Computed properties of Ca2TiPb3O10 (P-1)

Ca2TiPb3O10 was modelled from CaGe2O5 (P-1) by replacing Ge by Ti, then replacing 75% of the Ti by Pb in an ordered pattern.

Quantum ESPRESSO relaxed the cell in PBEsol, with GBRV 1.5 ultrasoft PBEsol pseudopotentials, cutoffs of 40 Ry for the orbitals and 320 Ry for the density, and Gaussian smearing of 0.02 eV. That geometry also served for the hybrid HSE06 (VASP).

Computing times, on virtual CPUs of a shared Intel Xeon server
Method | k-points | One run
PBEsol (Quantum ESPRESSO) | 5×5×4 | 4.4 min on 8 CPUs
r2SCAN (VASP) | 5×5×4 | not given
M08-HX (VASP) | 3×3×2 | not given
HSE06 (VASP) | 3×3×2 | not given
One run is the wall time to compute the 16-atom cell from scratch, at fixed geometry with those k-points, plus any analysis of its bands, orbitals and charges, which differs between methods.

Spin-orbit coupling is left out of the properties listed below, though the crystal holds Pb.

data_Ca2TiPb3O10
_symmetry_space_group_name_H-M 'P-1'
_symmetry_Int_Tables_number 2
_cell_length_a 5.374
_cell_length_b 6.307
_cell_length_c 7.543
_cell_angle_alpha 109.05
_cell_angle_beta 94.13
_cell_angle_gamma 112.09
loop_
_atom_site_label
_atom_site_fract_x
_atom_site_fract_y
_atom_site_fract_z
O1 0.1865 0.0297 0.2513
O2 0.9679 0.3175 0.11
O3 0.338 0.3622 0.6606
O4 0.7397 0.1779 0.4697
O5 0.6282 0.8358 0.0308
Ca1 0.3135 0.6944 0.2071
Ti1 0 0 0
Pb1 0 0 0.5
Pb2 0.6311 0.2784 0.2493

At 0 K, the machine-learned potential MACE-MPA-0+D3(BJ) finds no imaginary vibration in a supercell of 64 atoms. Its PBEsol energy of mixing from CaTi2O5 and CaPb2O5 in the P-1 structure is +34 meV/atom.

Property | Method and value
Band gap (eV) | PBEsol gives 0.69, HSE06 gives 1.93
Formation energy (eV/atom) | PBEsol gives −1.876
Volume per atom (Å³) | PBEsol gives 13.65
Harmonic-mean electron mass (m_e) | PBEsol gives 0.306

In PBEsol the gap is indirect; the valence edge is mainly O p; the conduction edge is mainly O p and Pb s. M08-HX typically makes a semiconductor's gap 2.1 eV too wide. The hybrid M08-HX in the program VASP disagrees on the band gap, giving 4.84 eV.